Relaxed structures from a DFT study of As on Ta's site in LiTaO3 (R3c)

They can include metastable forms and reference structures, such as a clean host or a free molecule. Learned potentials proposed many of the starting structures, and made any amorphous part.

A periodic cell (AsLi16O48Ta15, charge -1, net moment 1 μB), relaxed in HSE06:
80
Lattice="5.1374 -8.8982 0 -5.1374 -8.8982 0 -5.1374 -2.9661 -9.201" pbc="T T T"
Li -7.672 -7.409 -9.196
Li -2.57 -7.435 -9.199
Li 0.006 -11.857 -8.953
Ta -5.136 -14.826 -8.485
Ta -7.733 -10.371 -8.473
Ta -2.555 -10.409 -8.472
Ta -5.109 -5.899 -8.472
O -4.193 -19.403 -7.568
O -1.632 -11.716 -7.556
O -4.435 -4.449 -7.56
O -4.132 -16.129 -7.515
O -6.764 -15.036 -7.519
O -1.624 -15.042 -7.526
O -4.499 -13.299 -7.524
O -6.699 -11.676 -7.518
O -4.224 -10.58 -7.536
O -7.047 -8.83 -7.538
O -1.938 -8.849 -7.532
O -4.125 -7.264 -7.531
Li -2.501 -13.337 -6.864
Li -5.134 -8.895 -6.905
Li -0.018 -8.947 -6.868
Li -2.603 -4.399 -6.86
Ta -2.555 -16.312 -6.204
Ta -5.135 -11.857 -6.204
Ta -2.57 -7.42 -6.204
As 0.006 -11.859 -6.011
O -3.559 -17.616 -5.225
O -3.159 -14.769 -5.24
O -6.156 -13.147 -5.235
O -0.949 -13.145 -5.198
O -3.501 -12.067 -5.222
O -0.627 -10.389 -5.19
O -5.758 -10.326 -5.227
O -3.567 -8.72 -5.22
O -0.933 -7.657 -5.236
O -6.062 -7.624 -5.221
O -3.191 -5.886 -5.229
O -3.541 -3.145 -5.195
Li -2.551 -10.388 -4.601
Li 2.563 -10.383 -4.605
Li -5.127 -5.913 -4.603
Li 0.007 -5.926 -4.562
Ta -2.557 -13.33 -3.893
Ta -5.136 -8.894 -3.886
Ta 0.013 -8.904 -3.893
Ta -2.58 -4.446 -3.892
O -4.193 -13.561 -2.953
O 0.631 -7.372 -2.95
O -1.556 -5.745 -2.951
O -1.63 -17.999 -2.923
O -1.551 -14.642 -2.929
O 0.942 -13.557 -2.915
O -1.934 -11.815 -2.917
O -4.134 -10.202 -2.918
O 1.01 -10.198 -2.909
O -1.629 -9.116 -2.932
O -4.495 -7.366 -2.928
O -1.939 -2.91 -2.937
Li 0.004 -11.862 -2.281
Li -2.541 -7.401 -2.266
Li 2.552 -7.399 -2.265
Li 0.002 -2.984 -2.271
Ta 0.006 -14.843 -1.581
Ta -2.572 -10.372 -1.584
Ta 2.584 -10.375 -1.583
Ta 0.007 -5.927 -1.58
O 1.929 -8.842 -0.651
O -0.999 -7.237 -0.658
O 1.646 -6.142 -0.66
O -0.624 -4.402 -0.656
O -0.997 -16.132 -0.62
O -0.618 -13.298 -0.625
O -3.56 -11.705 -0.646
O 1.574 -11.682 -0.619
O -0.93 -10.591 -0.62
O -3.186 -8.848 -0.623
O -3.48 -6.125 -0.649
O -0.929 -1.696 -0.62
Li -0.004 -8.877 -0.002

A periodic cell (AsLi16O48Ta15, charge -2), relaxed in HSE06:
80
Lattice="5.1374 -8.8982 0 -5.1374 -8.8982 0 -5.1374 -2.9661 -9.201" pbc="T T T"
Li 0.006 -11.855 -8.828
Ta -5.135 -14.827 -8.488
Ta -2.588 -10.41 -8.487
Ta -7.717 -10.342 -8.489
Ta -5.091 -5.929 -8.49
O -4.192 -19.237 -7.694
O -1.776 -11.798 -7.679
O -4.292 -4.533 -7.681
O -7.011 -8.804 -7.551
O -4.116 -16.116 -7.517
O -6.761 -15.057 -7.521
O -1.607 -15.032 -7.505
O -4.518 -13.292 -7.527
O -6.718 -11.667 -7.498
O -4.266 -10.562 -7.549
O -1.934 -8.87 -7.511
O -4.119 -7.308 -7.544
Li -2.497 -13.349 -6.858
Li -5.134 -8.895 -6.917
Li -0.029 -8.942 -6.864
Li -2.593 -4.388 -6.852
Ta -2.55 -16.311 -6.206
Ta -5.137 -11.852 -6.206
Ta -2.573 -7.425 -6.205
As 0.007 -11.86 -5.934
O -3.561 -17.622 -5.233
O -3.163 -14.771 -5.241
O -6.153 -13.15 -5.237
O -3.495 -12.065 -5.23
O -5.762 -10.324 -5.22
O -3.567 -8.725 -5.212
O -0.933 -7.654 -5.237
O -6.059 -7.623 -5.212
O -3.197 -5.884 -5.237
O -0.944 -13.183 -5.096
O -0.664 -10.377 -5.088
O -3.506 -3.121 -5.095
Li -2.563 -10.39 -4.576
Li 2.568 -10.372 -4.578
Li -5.122 -5.923 -4.576
Li 0.004 -5.925 -4.556
Ta -2.541 -13.332 -3.88
Ta -5.135 -8.896 -3.891
Ta 0.002 -8.919 -3.883
Ta -2.588 -4.431 -3.879
O -4.216 -13.555 -2.973
O 0.648 -7.356 -2.971
O -1.546 -5.766 -2.975
O -1.629 -18.008 -2.928
O -1.57 -14.653 -2.891
O 0.934 -13.563 -2.911
O -1.935 -11.805 -2.914
O -4.125 -10.198 -2.925
O 1.021 -10.201 -2.908
O -1.629 -9.093 -2.891
O -4.503 -7.361 -2.934
O -1.919 -2.924 -2.895
Li 0.004 -11.86 -2.285
Li -2.533 -7.383 -2.263
Li 2.535 -7.398 -2.26
Li 0.011 -2.998 -2.266
Ta 0.012 -14.852 -1.568
Ta -2.583 -10.371 -1.573
Ta 2.589 -10.366 -1.57
Ta 0.007 -5.927 -1.61
O -3.564 -11.757 -0.709
O 1.884 -8.813 -0.715
O -0.988 -7.247 -0.682
O -3.43 -6.102 -0.716
O 1.649 -6.125 -0.685
O -0.641 -4.408 -0.681
O -1 -16.132 -0.617
O -0.611 -13.301 -0.619
O 1.57 -11.674 -0.613
O -0.935 -10.597 -0.613
O -3.186 -8.848 -0.62
O -0.928 -1.697 -0.616
Li -0.019 -8.87 -0.015
Li 2.57 -4.486 -0.01
Li -2.522 -4.432 -0.008

A periodic cell (AsLi16O48Ta15, charge +1, net moment 1 μB), relaxed in HSE06:
80
Lattice="5.1374 -8.8982 0 -5.1374 -8.8982 0 -5.1374 -2.9661 -9.201" pbc="T T T"
Li -2.567 -16.31 -9.178
Li -5.11 -11.896 -9.169
Li -2.584 -7.424 -9.163
Ta -5.16 -14.844 -8.48
Ta -7.699 -10.394 -8.489
Ta -2.536 -10.396 -8.457
Ta -5.132 -5.889 -8.462
O -4.227 -19.53 -7.473
O -4.128 -16.116 -7.493
O -6.778 -15.039 -7.505
O -1.628 -15.02 -7.517
O -4.527 -13.297 -7.526
O -6.705 -11.675 -7.502
O -4.167 -10.621 -7.498
O -7.087 -8.851 -7.526
O -1.943 -8.845 -7.536
O -4.133 -7.207 -7.503
O -4.571 -4.304 -7.46
O -1.46 -11.676 -7.394
Li -2.632 -13.354 -7.013
Li -5.124 -8.902 -6.868
Li -0.017 -8.889 -6.857
Li -2.606 -4.427 -6.845
As 0.081 -11.758 -6.323
Ta -2.541 -16.319 -6.191
Ta -5.137 -11.874 -6.178
Ta -2.582 -7.428 -6.179
O -0.544 -10.421 -5.306
O -3.623 -3.178 -5.308
O -3.553 -17.591 -5.201
O -3.093 -14.725 -5.238
O -6.174 -13.158 -5.215
O -0.812 -13.081 -5.245
O -3.49 -12.101 -5.21
O -5.762 -10.341 -5.223
O -3.569 -8.737 -5.219
O -0.93 -7.674 -5.238
O -6.052 -7.643 -5.226
O -3.191 -5.902 -5.204
Li -2.502 -10.416 -4.658
Li 2.54 -10.408 -4.615
Li -5.096 -6.005 -4.563
Li -0.033 -5.97 -4.602
Ta -5.145 -8.921 -3.872
Ta 0.009 -8.929 -3.908
Ta -2.608 -4.457 -3.894
Ta -2.652 -13.343 -3.833
O -1.64 -9.15 -2.967
O -1.974 -2.907 -2.962
O -1.636 -18.01 -2.908
O -1.57 -14.635 -2.932
O 0.909 -13.562 -2.917
O -4.231 -13.549 -2.884
O -1.929 -11.83 -2.926
O -4.143 -10.217 -2.897
O 1.004 -10.195 -2.895
O -4.517 -7.373 -2.921
O 0.589 -7.376 -2.929
O -1.593 -5.722 -2.893
Li -0.004 -11.862 -2.271
Li -2.583 -7.436 -2.324
Li 2.557 -7.425 -2.286
Li -0.049 -2.943 -2.25
Ta -0.009 -14.837 -1.583
Ta -2.559 -10.384 -1.596
Ta 2.558 -10.4 -1.585
Ta -0.019 -5.953 -1.545
O -1.008 -16.15 -0.609
O -0.638 -13.312 -0.61
O -3.566 -11.66 -0.578
O 1.566 -11.698 -0.613
O -0.929 -10.6 -0.626
O 1.982 -8.886 -0.559
O -3.181 -8.846 -0.626
O -1.016 -7.257 -0.595
O -3.526 -6.16 -0.587
O 1.623 -6.193 -0.598
O -0.603 -4.412 -0.58
O -0.922 -1.72 -0.631
Li -5.128 -8.916 -0.01

A periodic cell (AsLi16O48Ta15, charge +2, net moment 2 μB), relaxed in DD-RSH-CAM:
80
Lattice="5.1374 -8.8982 0 -5.1374 -8.8982 0 -5.1374 -2.9661 -9.201" pbc="T T T"
Li -7.676 -16.264 -9.159
Li -5.106 -11.89 -9.154
Li -2.613 -16.332 -9.141
Ta -5.132 -14.819 -8.485
Ta -7.743 -10.413 -8.456
Ta -2.559 -10.381 -8.485
Ta -5.15 -5.927 -8.482
O -4.105 -16.091 -7.505
O -6.748 -15.099 -7.511
O -1.61 -15.057 -7.507
O -4.55 -13.292 -7.505
O -6.742 -11.679 -7.474
O -1.494 -11.717 -7.499
O -4.175 -10.636 -7.51
O -7.152 -8.875 -7.49
O -1.93 -8.895 -7.488
O -4.105 -7.19 -7.503
O -4.543 -4.347 -7.462
O -4.278 -19.601 -7.402
Li -5.095 -17.698 -6.97
Li -7.656 -13.442 -6.941
Li -2.628 -13.378 -6.899
Li -5.147 -8.902 -6.845
As -0.076 -11.939 -6.459
Ta -2.549 -16.317 -6.175
Ta -5.149 -11.837 -6.179
Ta -2.576 -7.44 -6.179
O -0.871 -12.98 -5.295
O -0.671 -10.523 -5.301
O -3.712 -3.126 -5.278
O -3.605 -17.58 -5.196
O -3.116 -14.736 -5.235
O -6.213 -13.126 -5.216
O -3.543 -12.098 -5.191
O -5.752 -10.317 -5.221
O -3.592 -8.71 -5.218
O -0.926 -7.731 -5.218
O -6.071 -7.638 -5.214
O -3.13 -5.888 -5.206
Li -5.094 -14.812 -4.707
Li -5.097 -5.867 -4.607
Li -2.65 -10.401 -4.546
Li 2.559 -10.298 -4.517
Ta -2.587 -13.318 -3.876
Ta -5.135 -8.881 -3.868
Ta 0.044 -8.813 -3.816
Ta -2.497 -4.539 -3.823
O -1.512 -14.592 -2.96
O -1.627 -18.031 -2.913
O -4.154 -13.581 -2.879
O 0.972 -13.575 -2.926
O -1.952 -11.784 -2.924
O -4.112 -10.168 -2.903
O 1.017 -10.199 -2.942
O -1.596 -9.126 -2.922
O -4.519 -7.363 -2.903
O -1.529 -5.779 -2.861
O -1.972 -2.932 -2.949
O 0.652 -7.366 -2.848
Li -2.476 -16.314 -2.281
Li 0.005 -11.871 -2.342
Li -5.139 -11.803 -2.301
Li -2.611 -7.48 -2.249
Ta -0.002 -14.808 -1.585
Ta -2.544 -10.384 -1.577
Ta 2.561 -10.402 -1.581
Ta 0.017 -5.93 -1.496
O -1.04 -16.115 -0.647
O -0.613 -13.288 -0.622
O 1.562 -11.682 -0.611
O -3.57 -11.631 -0.573
O -0.934 -10.589 -0.597
O 1.986 -8.876 -0.591
O -3.172 -8.825 -0.627
O -0.598 -4.401 -0.572
O -0.929 -1.735 -0.638
O -1.017 -7.196 -0.535
O -3.558 -6.176 -0.55
O 1.638 -6.158 -0.549
Li -5.148 -8.901 -0.246

A periodic cell (AsLi16O48Ta15, charge +1, net moment 1 μB), relaxed in DD-RSH-CAM:
80
Lattice="5.1374 -8.8982 0 -5.1374 -8.8982 0 -5.1374 -2.9661 -9.201" pbc="T T T"
Li -7.691 -16.278 -9.171
Li -5.132 -11.888 -9.186
Li -7.69 -7.427 -9.164
Ta -5.123 -14.84 -8.477
Ta -7.753 -10.409 -8.457
Ta -2.576 -10.362 -8.496
Ta -5.142 -5.885 -8.453
O -4.128 -16.119 -7.496
O -6.756 -15.078 -7.523
O -1.627 -15.073 -7.533
O -4.539 -13.302 -7.503
O -6.732 -11.68 -7.491
O -1.516 -11.662 -7.469
O -4.186 -10.627 -7.518
O -7.131 -8.877 -7.503
O -1.974 -8.854 -7.516
O -4.121 -7.174 -7.487
O -4.259 -19.623 -7.444
O -4.601 -4.32 -7.401
Li -7.698 -13.417 -6.954
Li -2.571 -13.377 -6.872
Li -5.144 -8.887 -6.859
Li -0.02 -8.939 -6.838
As -0.153 -11.822 -6.332
Ta -2.555 -16.327 -6.182
Ta -5.155 -11.848 -6.185
Ta -2.563 -7.414 -6.176
O -0.962 -13.014 -5.305
O -0.575 -10.419 -5.329
O -3.566 -17.589 -5.19
O -3.125 -14.757 -5.245
O -6.229 -13.112 -5.216
O -3.55 -12.09 -5.194
O -5.742 -10.317 -5.225
O -3.571 -8.699 -5.215
O -0.934 -7.676 -5.218
O -6.066 -7.641 -5.22
O -3.157 -5.85 -5.227
O -3.668 -3.07 -5.242
Li 0.01 -14.758 -4.676
Li -5.074 -14.875 -4.598
Li -2.533 -10.394 -4.631
Li -2.525 -19.196 -4.532
Ta -2.55 -13.321 -3.911
Ta -5.119 -8.894 -3.87
Ta 0.014 -8.938 -3.903
Ta -2.51 -4.534 -3.821
O -1.509 -14.616 -2.964
O -1.617 -9.164 -2.95
O -1.623 -18.033 -2.925
O -4.156 -13.621 -2.923
O 0.968 -13.56 -2.923
O -1.963 -11.822 -2.898
O -4.125 -10.186 -2.897
O 1.029 -10.22 -2.928
O -4.502 -7.375 -2.903
O 0.589 -7.422 -2.897
O -1.548 -5.785 -2.868
O -1.96 -2.94 -2.935
Li -2.552 -16.328 -2.346
Li -5.119 -11.865 -2.282
Li -0.001 -11.874 -2.278
Li -2.573 -7.484 -2.265
Ta 0.001 -14.832 -1.592
Ta -2.55 -10.387 -1.586
Ta 2.57 -10.398 -1.584
Ta 0.02 -5.95 -1.538
O -1.02 -16.117 -0.622
O -0.603 -13.299 -0.629
O 1.572 -11.679 -0.605
O -3.572 -11.625 -0.556
O -0.931 -10.606 -0.613
O 1.984 -8.877 -0.59
O -3.163 -8.838 -0.625
O -1.014 -7.206 -0.56
O -3.539 -6.174 -0.569
O 1.651 -6.173 -0.599
O -0.559 -4.407 -0.595
O -0.931 -1.717 -0.613
Li -5.132 -8.902 -0.025

A periodic cell (AsLi16O48Ta15), relaxed in DD-RSH-CAM:
80
Lattice="5.1374 -8.8982 0 -5.1374 -8.8982 0 -5.1374 -2.9661 -9.201" pbc="T T T"
Li -5.127 -11.852 -9.188
Li -7.691 -7.429 -9.186
Li -2.579 -7.422 -9.188
Li -0.001 -11.861 -9.131
Ta -5.138 -14.831 -8.475
Ta -7.737 -10.405 -8.459
Ta -2.534 -10.399 -8.459
Ta -5.139 -5.892 -8.459
O -4.134 -16.123 -7.5
O -1.627 -15.07 -7.528
O -6.758 -15.048 -7.505
O -4.514 -13.309 -7.508
O -6.683 -11.67 -7.522
O -4.163 -10.626 -7.507
O -7.117 -8.871 -7.511
O -1.96 -8.845 -7.533
O -4.124 -7.194 -7.505
O -4.204 -19.621 -7.42
O -1.448 -11.628 -7.422
O -4.609 -4.343 -7.422
Li -2.495 -13.332 -6.864
Li -0.013 -8.962 -6.86
Li -5.137 -8.9 -6.892
Li -2.622 -4.411 -6.863
Ta -2.564 -16.318 -6.186
Ta -5.135 -11.865 -6.185
As 0.002 -11.864 -6.206
Ta -2.571 -7.42 -6.185
O -0.969 -13.05 -5.29
O -0.538 -10.431 -5.286
O -3.627 -3.212 -5.283
O -3.567 -17.599 -5.203
O -3.14 -14.768 -5.234
O -6.179 -13.135 -5.227
O -3.524 -12.084 -5.197
O -5.746 -10.334 -5.227
O -3.578 -8.71 -5.221
O -0.943 -7.687 -5.23
O -6.076 -7.642 -5.22
O -3.175 -5.9 -5.208
Li -0.007 -14.783 -4.643
Li -2.525 -10.393 -4.631
Li 2.534 -10.412 -4.64
Li 0.006 -5.934 -4.58
Ta -2.535 -13.32 -3.911
Ta -5.139 -8.899 -3.878
Ta 0.007 -8.941 -3.91
Ta -2.607 -4.436 -3.909
O -1.523 -14.624 -2.953
O -1.629 -9.16 -2.955
O -1.976 -2.903 -2.958
O -1.62 -18.018 -2.907
O -4.147 -13.597 -2.918
O 0.949 -13.576 -2.897
O -1.953 -11.822 -2.899
O -4.131 -10.19 -2.904
O 1.014 -10.189 -2.896
O -4.516 -7.378 -2.909
O 0.577 -7.404 -2.921
O -1.562 -5.696 -2.918
Li 0.001 -11.867 -2.284
Li -2.553 -7.411 -2.295
Li 2.557 -7.406 -2.294
Li 0 -2.981 -2.299
Ta -0.004 -14.833 -1.585
Ta -2.561 -10.378 -1.585
Ta 2.572 -10.392 -1.585
Ta 0 -5.934 -1.577
O -1.014 -16.127 -0.611
O -0.614 -13.305 -0.617
O 1.566 -11.679 -0.614
O -3.572 -11.636 -0.571
O -0.94 -10.602 -0.612
O 1.993 -8.881 -0.574
O -3.178 -8.849 -0.612
O -1.039 -7.202 -0.605
O -3.547 -6.175 -0.568
O 1.621 -6.202 -0.606
O -0.575 -4.397 -0.605
O -0.935 -1.716 -0.61

A periodic cell (AsLi16O48Ta15, charge -1, net moment 1 μB), relaxed in DD-RSH-CAM:
80
Lattice="5.1374 -8.8982 0 -5.1374 -8.8982 0 -5.1374 -2.9661 -9.201" pbc="T T T"
Li 0.006 -11.857 -8.894
Ta -5.135 -14.827 -8.487
Ta -7.738 -10.364 -8.474
Ta -2.557 -10.417 -8.473
Ta -5.102 -5.899 -8.473
O -4.184 -19.376 -7.593
O -1.66 -11.723 -7.584
O -4.415 -4.468 -7.587
O -4.112 -16.104 -7.516
O -6.752 -15.065 -7.52
O -1.606 -15.053 -7.516
O -4.531 -13.295 -7.525
O -6.698 -11.654 -7.508
O -4.227 -10.59 -7.535
O -1.956 -8.86 -7.52
O -7.053 -8.823 -7.538
O -4.115 -7.26 -7.532
Li -2.491 -13.332 -6.879
Li -0.018 -8.959 -6.885
Li -5.134 -8.895 -6.915
Li -2.613 -4.394 -6.876
Ta -2.547 -16.313 -6.209
Ta -5.138 -11.85 -6.208
Ta -2.573 -7.425 -6.208
As 0.005 -11.861 -5.915
O -3.574 -17.602 -5.23
O -3.128 -14.761 -5.242
O -6.178 -13.124 -5.235
O -0.931 -13.128 -5.175
O -3.505 -12.086 -5.226
O -0.621 -10.415 -5.17
O -5.74 -10.327 -5.222
O -3.576 -8.703 -5.216
O -0.942 -7.688 -5.237
O -6.072 -7.64 -5.216
O -3.172 -5.881 -5.234
O -3.566 -3.138 -5.174
Li -2.573 -19.275 -4.606
Li -2.558 -10.39 -4.604
Li -5.122 -5.92 -4.606
Li 0.006 -5.927 -4.576
Ta -2.576 -13.333 -3.882
Ta -5.136 -8.894 -3.887
Ta 0.02 -8.888 -3.883
Ta -2.567 -4.461 -3.881
O -4.198 -13.57 -2.957
O 0.625 -7.363 -2.958
O -1.546 -5.744 -2.957
O -1.619 -18.019 -2.922
O -1.547 -14.62 -2.924
O 0.951 -13.573 -2.92
O -1.951 -11.814 -2.923
O -4.12 -10.183 -2.92
O 1.02 -10.182 -2.916
O -1.613 -9.13 -2.927
O -4.518 -7.364 -2.928
O -1.96 -2.918 -2.932
Li 0.004 -11.862 -2.284
Li -2.543 -7.408 -2.266
Li 2.557 -7.398 -2.264
Li -0.002 -2.98 -2.27
Ta 0.008 -14.841 -1.581
Ta -2.572 -10.375 -1.584
Ta 2.583 -10.374 -1.583
Ta 0.006 -5.928 -1.569
O -3.571 -11.702 -0.661
O 1.935 -8.835 -0.667
O -0.997 -7.229 -0.662
O -3.476 -6.135 -0.665
O 1.637 -6.143 -0.665
O -0.62 -4.407 -0.663
O -1.011 -16.106 -0.618
O -0.596 -13.299 -0.625
O 1.562 -11.661 -0.619
O -0.941 -10.61 -0.62
O -3.156 -8.849 -0.623
O -0.943 -1.72 -0.62
Li -0.011 -8.879 -0.011
Li 2.572 -4.475 -0.007
Li -2.533 -4.437 -0.004

A periodic cell (AsLi16O48Ta15, charge -2), relaxed in DD-RSH-CAM:
80
Lattice="5.1374 -8.8982 0 -5.1374 -8.8982 0 -5.1374 -2.9661 -9.201" pbc="T T T"
Li 0.006 -11.855 -8.788
Ta -5.134 -14.827 -8.491
Ta -2.593 -10.411 -8.493
Ta -7.716 -10.337 -8.493
Ta -5.089 -5.932 -8.494
O -4.18 -19.229 -7.708
O -1.792 -11.792 -7.696
O -4.291 -4.549 -7.697
O -4.101 -16.092 -7.518
O -6.746 -15.082 -7.521
O -1.59 -15.043 -7.497
O -4.548 -13.291 -7.526
O -6.717 -11.647 -7.49
O -4.265 -10.576 -7.548
O -1.953 -8.88 -7.502
O -7.023 -8.799 -7.549
O -4.108 -7.3 -7.543
Li -2.491 -13.344 -6.876
Li -5.134 -8.895 -6.932
Li -0.027 -8.948 -6.882
Li -2.601 -4.386 -6.87
Ta -2.547 -16.308 -6.209
Ta -5.141 -11.851 -6.207
Ta -2.571 -7.428 -6.207
As 0.006 -11.861 -5.892
O -3.572 -17.603 -5.235
O -3.135 -14.767 -5.239
O -6.171 -13.127 -5.235
O -3.506 -12.083 -5.231
O -5.743 -10.327 -5.215
O -3.575 -8.708 -5.208
O -0.944 -7.681 -5.235
O -6.07 -7.639 -5.208
O -3.175 -5.884 -5.238
O -0.935 -13.156 -5.064
O -0.644 -10.399 -5.056
O -3.534 -3.127 -5.064
Li -2.563 -10.393 -4.58
Li 2.565 -10.37 -4.582
Li -5.12 -5.922 -4.58
Li 0.003 -5.924 -4.563
Ta -2.547 -13.333 -3.878
Ta -5.135 -8.894 -3.893
Ta 0.006 -8.913 -3.88
Ta -2.584 -4.437 -3.877
O -4.209 -13.569 -2.973
O 0.632 -7.354 -2.97
O -1.537 -5.753 -2.975
O -1.616 -18.029 -2.927
O -1.566 -14.633 -2.885
O 0.946 -13.581 -2.91
O -1.957 -11.807 -2.912
O -4.114 -10.177 -2.925
O 1.031 -10.182 -2.907
O -1.612 -9.105 -2.884
O -4.527 -7.362 -2.933
O -1.938 -2.931 -2.889
Li 0.004 -11.86 -2.295
Li -2.531 -7.384 -2.266
Li 2.534 -7.397 -2.263
Li 0.01 -3 -2.271
Ta 0.013 -14.854 -1.571
Ta -2.585 -10.371 -1.575
Ta 2.59 -10.363 -1.573
Ta 0.006 -5.927 -1.609
O -3.573 -11.746 -0.719
O 1.897 -8.811 -0.725
O -0.989 -7.232 -0.684
O -3.435 -6.115 -0.726
O 1.637 -6.134 -0.686
O -0.627 -4.413 -0.682
O -1.01 -16.107 -0.614
O -0.588 -13.303 -0.618
O 1.56 -11.653 -0.612
O -0.948 -10.616 -0.612
O -3.159 -8.851 -0.617
O -0.943 -1.719 -0.614
Li -0.022 -8.871 -0.03
Li 2.571 -4.488 -0.025
Li -2.52 -4.429 -0.022

A periodic cell (AsLi16O48Ta15, charge +1, net moment 1 μB), relaxed in DD-RSH-CAM:
80
Lattice="5.1374 -8.8982 0 -5.1374 -8.8982 0 -5.1374 -2.9661 -9.201" pbc="T T T"
Li -2.569 -16.308 -9.185
Li -5.107 -11.898 -9.176
Li -2.585 -7.424 -9.169
Ta -5.16 -14.846 -8.478
Ta -7.698 -10.393 -8.491
Ta -2.528 -10.398 -8.455
Ta -5.129 -5.883 -8.461
O -4.217 -19.551 -7.467
O -4.119 -16.1 -7.491
O -6.767 -15.056 -7.502
O -1.617 -15.03 -7.509
O -4.542 -13.297 -7.525
O -6.693 -11.654 -7.505
O -4.149 -10.64 -7.491
O -7.108 -8.853 -7.525
O -1.962 -8.845 -7.533
O -4.125 -7.184 -7.497
O -4.588 -4.297 -7.456
O -1.439 -11.654 -7.391
Li -2.636 -13.351 -7.026
Li -5.124 -8.902 -6.874
Li -0.018 -8.892 -6.862
Li -2.606 -4.421 -6.853
As 0.093 -11.757 -6.325
Ta -2.545 -16.321 -6.189
Ta -5.139 -11.874 -6.177
Ta -2.581 -7.428 -6.179
O -0.512 -10.43 -5.306
O -3.616 -3.187 -5.324
O -3.563 -17.573 -5.198
O -3.082 -14.732 -5.232
O -6.182 -13.144 -5.217
O -0.826 -13.071 -5.244
O -3.503 -12.121 -5.206
O -5.741 -10.341 -5.22
O -3.58 -8.718 -5.216
O -6.062 -7.657 -5.224
O -0.942 -7.693 -5.236
O -3.174 -5.9 -5.201
Li -2.496 -10.424 -4.676
Li 2.54 -10.409 -4.63
Li -5.092 -6.013 -4.567
Li -0.051 -5.976 -4.607
Ta -5.146 -8.925 -3.868
Ta 0.011 -8.927 -3.908
Ta -2.606 -4.451 -3.895
Ta -2.66 -13.35 -3.829
O -1.63 -9.171 -2.968
O -1.993 -2.904 -2.959
O -1.628 -18.024 -2.904
O -1.566 -14.621 -2.924
O -4.225 -13.562 -2.88
O 0.914 -13.576 -2.921
O -1.949 -11.835 -2.927
O -4.136 -10.202 -2.892
O 1.013 -10.178 -2.892
O -4.536 -7.37 -2.922
O 0.564 -7.377 -2.926
O -1.589 -5.701 -2.89
Li -0.006 -11.863 -2.28
Li -2.587 -7.436 -2.34
Li 2.554 -7.429 -2.29
Li -0.052 -2.94 -2.253
Ta -0.01 -14.837 -1.579
Ta -2.56 -10.386 -1.593
Ta 2.56 -10.399 -1.584
Ta -0.02 -5.945 -1.543
O -1.015 -16.133 -0.607
O -0.618 -13.311 -0.608
O 1.557 -11.682 -0.61
O -3.573 -11.641 -0.574
O -0.936 -10.617 -0.625
O 2.002 -8.889 -0.554
O -3.162 -8.847 -0.624
O -1.028 -7.239 -0.592
O -3.536 -6.173 -0.587
O 1.609 -6.212 -0.593
O -0.585 -4.412 -0.57
O -0.93 -1.736 -0.627
Li -5.126 -8.915 -0.024
